Relaxed structures: TiNbCN

In TiNbCN, one Nb atom in 8 was replaced by Mo, Sb or Ta. All runs used one cell of 32 atoms, in which the atoms and the lattice relaxed.

TiNbCN (I41md), relaxed in r2SCAN:
{"group": "I4_1md", "cell": {"a": 4.361, "c": 8.785}, "sites": [["C", "4a", 0, 0, 0.7546], ["N", "4a", 0, 0, 0.2459], ["Nb", "4a", 0, 0, 0.5071], ["Ti", "4a", 0, 0, 0.9924]]}

TiNbCN (I41md), relaxed in HSE06:
{"group": "I4_1md", "cell": {"a": 4.333, "c": 8.742}, "sites": [["C", "4a", 0, 0, 0.7551], ["N", "4a", 0, 0, 0.2457], ["Nb", "4a", 0, 0, 0.5078], ["Ti", "4a", 0, 0, 0.9914]]}

Mo substituting for Nb in TiNbCN (I41md), 1 in 8, relaxed in r2SCAN:
32
Lattice="4.3478 -4.3578 0 4.3478 4.3578 0 4.3478 0 8.7667" pbc="T T T"
N 6.522 -2.17 0.037
N 6.522 2.17 0.037
Ti 4.348 -2.179 0.063
Ti 4.348 2.179 0.063
C 4.348 -2.179 2.147
Nb 4.337 0 2.134
Nb 8.707 0 2.134
C 4.348 2.179 2.147
Ti 6.522 -2.198 2.243
N 2.174 0 2.229
N 6.522 0 2.233
Ti 6.522 2.198 2.243
Nb 4.348 -2.179 4.324
C 6.522 -2.178 4.347
Nb 4.348 2.179 4.324
C 6.522 2.178 4.347
N 4.347 0 4.42
Ti 6.522 0 4.445
N 8.696 0 4.42
Ti 10.87 0 4.45
Nb 6.522 -2.181 6.533
C 6.522 0 6.538
C 10.87 0 6.531
Nb 6.522 2.181 6.533
N 8.696 -2.179 6.62
Ti 4.348 0 6.639
Ti 8.695 0 6.639
N 8.696 2.179 6.62
C 4.353 0 8.726
Mo 6.522 0 8.665
C 8.691 0 8.726
Nb 10.87 0 8.707

Mo substituting for Nb in TiNbCN (I41md), 1 in 8, relaxed in PBEsol:
32
Lattice="4.3205 -4.3268 0 4.3205 4.3268 0 4.3205 0 8.6929" pbc="T T T"
Ti 4.32 -2.163 0.046
N 6.481 -2.163 0.038
Ti 4.32 2.163 0.046
N 6.481 2.163 0.038
C 4.32 -2.163 2.129
Nb 4.308 0 2.13
Nb 8.653 0 2.13
C 4.32 2.163 2.129
Ti 6.481 -2.174 2.212
N 2.16 0 2.205
N 6.481 0 2.216
Ti 6.481 2.174 2.212
Nb 4.32 -2.163 4.305
C 6.481 -2.164 4.31
Nb 4.32 2.163 4.305
C 6.481 2.164 4.31
N 4.32 0 4.384
Ti 6.481 0 4.391
N 8.642 0 4.384
Ti 10.801 0 4.396
Nb 6.481 -2.164 6.49
C 6.481 0 6.486
C 10.801 0 6.476
Nb 6.481 2.164 6.49
N 8.641 -2.163 6.563
Ti 4.321 0 6.567
Ti 8.641 0 6.567
N 8.641 2.163 6.563
Mo 6.481 0 8.612
C 4.329 0 8.652
C 8.632 0 8.652
Nb 10.801 0 8.652

Mo substituting for Nb in TiNbCN (I41md), 1 in 8, relaxed in HSE06:
32
Lattice="4.3195 -4.3322 0 4.3195 4.3322 0 4.3195 0 8.7179" pbc="T T T"
N 6.479 -2.149 0.039
N 6.479 2.149 0.039
Ti 4.32 -2.166 0.073
Ti 4.32 2.166 0.073
C 4.32 -2.166 2.13
Nb 4.308 0 2.116
Nb 8.65 0 2.116
C 4.32 2.166 2.13
Ti 6.479 -2.184 2.235
N 2.16 0 2.22
N 6.479 0 2.223
Ti 6.479 2.184 2.235
Nb 4.32 -2.166 4.291
C 6.479 -2.164 4.32
Nb 4.32 2.166 4.291
C 6.479 2.164 4.32
N 4.319 0 4.398
Ti 6.479 0 4.434
N 8.639 0 4.398
Ti 10.799 0 4.433
Nb 6.479 -2.171 6.494
C 6.479 0 6.498
C 10.799 0 6.488
Nb 6.479 2.171 6.494
N 8.639 -2.166 6.587
Ti 4.315 0 6.611
Ti 8.643 0 6.611
N 8.639 2.166 6.587
Mo 6.479 0 8.609
Nb 10.799 0 8.648
C 4.319 0 8.673
C 8.639 0 8.673

Sb substituting for Nb in TiNbCN (I41md), 1 in 8, relaxed in r2SCAN:
32
Lattice="4.3937 -4.39 0 4.3937 4.39 0 4.3937 0 8.8148" pbc="T T T"
N 6.59 -2.176 0.037
N 6.59 2.176 0.037
Ti 4.394 -2.195 0.086
Ti 4.394 2.195 0.086
C 4.394 -2.195 2.167
N 2.197 0 2.24
Nb 4.499 0 2.192
N 6.591 0 2.218
Nb 8.682 0 2.192
C 4.394 2.195 2.167
Ti 6.59 -2.233 2.291
Ti 6.59 2.233 2.291
Nb 4.394 -2.195 4.343
Nb 4.394 2.195 4.343
C 6.59 -2.197 4.365
Ti 6.59 0 4.419
C 6.59 2.197 4.365
N 4.393 0 4.453
N 8.788 0 4.453
Ti 10.984 0 4.499
Nb 6.59 -2.233 6.509
Nb 6.59 2.233 6.509
N 8.787 -2.195 6.637
Ti 4.322 0 6.645
C 6.59 0 6.555
Ti 8.859 0 6.645
C 10.984 0 6.585
N 8.787 2.195 6.637
Sb 6.59 0 8.742
Nb 10.984 0 8.743
C 4.4 0 8.792
C 8.781 0 8.792

Sb substituting for Nb in TiNbCN (I41md), 1 in 8, relaxed in PBEsol:
32
Lattice="4.3639 -4.362 0 4.3639 4.362 0 4.3639 0 8.7424" pbc="T T T"
N 6.546 -2.158 0.04
N 6.546 2.158 0.04
Ti 4.364 -2.181 0.065
Ti 4.364 2.181 0.065
C 4.364 -2.181 2.151
N 2.182 0 2.227
Nb 4.455 0 2.186
N 6.546 0 2.2
Nb 8.637 0 2.186
C 4.364 2.181 2.151
Ti 6.546 -2.196 2.258
Ti 6.546 2.196 2.258
Nb 4.364 -2.181 4.326
C 6.546 -2.182 4.328
Nb 4.364 2.181 4.326
C 6.546 2.182 4.328
N 4.362 0 4.415
Ti 6.546 0 4.364
N 8.73 0 4.415
Ti 10.91 0 4.452
Nb 6.546 -2.217 6.473
C 6.546 0 6.496
C 10.91 0 6.531
Nb 6.546 2.217 6.473
N 8.728 -2.181 6.586
Ti 4.3 0 6.575
Ti 8.791 0 6.575
N 8.728 2.181 6.586
C 4.364 0 8.72
Sb 6.546 0 8.68
C 8.728 0 8.72
Nb 10.91 0 8.682

Sb substituting for Nb in TiNbCN (I41md), 1 in 8, relaxed in HSE06:
32
Lattice="4.3665 -4.3644 0 4.3665 4.3644 0 4.3665 0 8.7642" pbc="T T T"
N 6.55 -2.161 0.037
N 6.55 2.161 0.037
Ti 4.366 -2.182 0.092
Ti 4.366 2.182 0.092
C 4.366 -2.182 2.149
C 4.366 2.182 2.149
N 2.183 0 2.235
Nb 4.47 0 2.177
N 6.55 0 2.208
Nb 8.629 0 2.177
Ti 6.55 -2.224 2.282
Ti 6.55 2.224 2.282
Nb 4.366 -2.182 4.312
C 6.55 -2.183 4.336
Nb 4.366 2.182 4.312
C 6.55 2.183 4.336
N 4.368 0 4.433
Ti 6.55 0 4.4
N 8.731 0 4.433
Ti 10.916 0 4.477
Nb 6.55 -2.226 6.469
C 6.55 0 6.512
C 10.916 0 6.543
Nb 6.55 2.226 6.469
N 8.733 -2.182 6.601
Ti 4.288 0 6.613
Ti 8.812 0 6.613
N 8.733 2.182 6.601
C 4.376 0 8.737
Sb 6.55 0 8.685
C 8.724 0 8.737
Nb 10.916 0 8.692

Ta substituting for Nb in TiNbCN (I41md), 1 in 8, relaxed in r2SCAN:
32
Lattice="4.3607 -4.3592 0 4.3607 4.3592 0 4.3607 0 8.7856" pbc="T T T"
N 2.18 -2.159 0.037
N 2.18 2.159 0.037
Ti 4.361 -2.18 0.068
Ti 4.361 2.18 0.068
Nb 4.367 0 2.134
Nb 8.715 0 2.134
C 4.361 -2.18 2.157
N 2.18 0 2.209
N 6.541 0 2.231
C 4.361 2.18 2.157
Ti 6.541 -2.169 2.269
Ti 6.541 2.169 2.269
Nb 4.361 -2.18 4.33
Nb 4.361 2.18 4.33
C 6.541 -2.18 4.351
N 4.361 0 4.429
N 8.721 0 4.429
C 6.541 2.18 4.351
Ti 6.541 0 4.468
Ti 10.902 0 4.457
Nb 6.541 -2.188 6.521
C 10.902 0 6.546
Nb 6.541 2.188 6.521
N 8.721 -2.18 6.623
C 6.541 0 6.566
N 8.721 2.18 6.623
Ti 4.359 0 6.657
Ti 8.723 0 6.657
C 4.373 0 8.745
Ta 6.541 0 8.729
C 8.709 0 8.745
Nb 10.902 0 8.724

Ta substituting for Nb in TiNbCN (I41md), 1 in 8, relaxed in PBEsol:
32
Lattice="4.3331 -4.3317 0 4.3331 4.3317 0 4.3331 0 8.7091" pbc="T T T"
Ti 4.333 -2.166 0.05
N 6.5 -2.182 0.038
Ti 4.333 2.166 0.05
N 6.5 2.182 0.038
C 4.333 -2.166 2.138
Nb 4.338 0 2.133
Nb 8.661 0 2.133
C 4.333 2.166 2.138
Ti 6.5 -2.155 2.231
N 2.167 0 2.196
N 6.5 0 2.215
Ti 6.5 2.155 2.231
Nb 4.333 -2.166 4.309
C 6.5 -2.166 4.313
Nb 4.333 2.166 4.309
C 6.5 2.166 4.313
N 4.334 0 4.392
Ti 6.5 0 4.409
N 8.666 0 4.392
Ti 10.833 0 4.4
Nb 6.5 -2.173 6.481
C 6.5 0 6.504
C 10.833 0 6.489
Nb 6.5 2.173 6.481
N 8.666 -2.166 6.568
Ti 4.332 0 6.581
Ti 8.668 0 6.581
N 8.666 2.166 6.568
C 4.342 0 8.668
Ta 6.5 0 8.667
C 8.657 0 8.668
Nb 10.833 0 8.664

Ta substituting for Nb in TiNbCN (I41md), 1 in 8, relaxed in HSE06:
32
Lattice="4.3338 -4.3322 0 4.3338 4.3322 0 4.3338 0 8.7428" pbc="T T T"
N 6.501 -2.182 0.038
N 6.501 2.182 0.038
Ti 4.334 -2.166 0.075
Ti 4.334 2.166 0.075
C 4.334 -2.166 2.143
Nb 4.342 0 2.118
Nb 8.659 0 2.118
C 4.334 2.166 2.143
N 2.167 0 2.204
N 6.501 0 2.22
Ti 6.501 -2.158 2.266
Ti 6.501 2.158 2.266
Nb 4.334 -2.166 4.304
C 6.501 -2.166 4.326
Nb 4.334 2.166 4.304
C 6.501 2.166 4.326
N 4.335 0 4.409
N 8.667 0 4.409
Ti 10.835 0 4.442
Ti 6.501 0 4.453
Nb 6.501 -2.174 6.483
C 6.501 0 6.526
C 10.835 0 6.511
Nb 6.501 2.174 6.483
N 8.668 -2.166 6.592
Ti 4.33 0 6.632
Ti 8.672 0 6.632
N 8.668 2.166 6.592
C 4.343 0 8.698
Ta 6.501 0 8.682
C 8.658 0 8.698
Nb 10.835 0 8.677
